Crystal record: Sr2CaSbBrCl2 (P4/mmm)

This crystal was built from Sr2CaSbBr3 (P4/mmm) by replacing 66.7% of the Br by Cl in an ordered pattern.

How was it computed?
Our DFT code relaxed the cell in r2SCAN, with our DFT code's soft PAW datasets, plane waves to 500 eV, Gaussian smearing of 0.02 eV. That geometry also served for the hybrid HSE06 (VASP). A copy was also relaxed with PBEsol (our DFT code).

Computing times, on virtual CPUs of a shared AMD EPYC server
Method | k-points | One run
r2SCAN (our DFT code) | 4×4×4 | 34 s on 1 CPU
PBEsol (our DFT code) | 4×4×4 | 17 s on 1 CPU
HSE06 (VASP) | 3×3×3 | not given
HISS (our DFT code) | 3×3×3 | 39 s on 1 CPU
One run is the wall time to compute the 7-atom cell from scratch, at fixed geometry with those k-points, plus any analysis of its bands, orbitals and charges, which differs between methods.

A machine-learned potential finds that this structure, once disturbed, distorts and gains at least 11 meV per atom. Spin-orbit coupling is left out of the properties listed below, though the crystal holds Sb. The formation energy's elemental references include the Br2 molecule.

Where are the atoms?
The crystal is tetragonal, P4/mmm (No. 123), with a = 6.362 Å, c = 6.012 Å. Its sites are Ca 1a (0, 0, 0); Br 1d (1/2, 1/2, 1/2); Cl 2f (0, 1/2, 0); Sr 2e (0, 1/2, 1/2); Sb 1b (0, 0, 1/2). Sr has 2 Br at 3.18, 2 Cl at 3.01 and 2 Sb at 3.18 Å; Ca has 4 Cl at 3.18 and 2 Sb at 3.01 Å.

What does the calculation predict?
Property | r2SCAN | HSE06 | PBEsol
Band gap (eV) | 1.93 | 2.33 | 1.42
Formation energy (eV/atom) | −2.158 | n/a | −1.903
Volume per atom (Å³) | 34.76 | n/a | 33.50
Bulk modulus (GPa) | n/a | n/a | 31
Harmonic-mean electron mass (m_e) | 0.419 | n/a | 0.376
Harmonic-mean hole mass (m_e) | 0.37 | n/a | 0.31

In r2SCAN the gap is direct; the valence edge is mainly Sb p; the conduction edge is mainly Sr d.

What is known of its stability?
At 0 K, r2SCAN finds it unstable, with imaginary vibration at the zone centre (down to 93i cm⁻¹).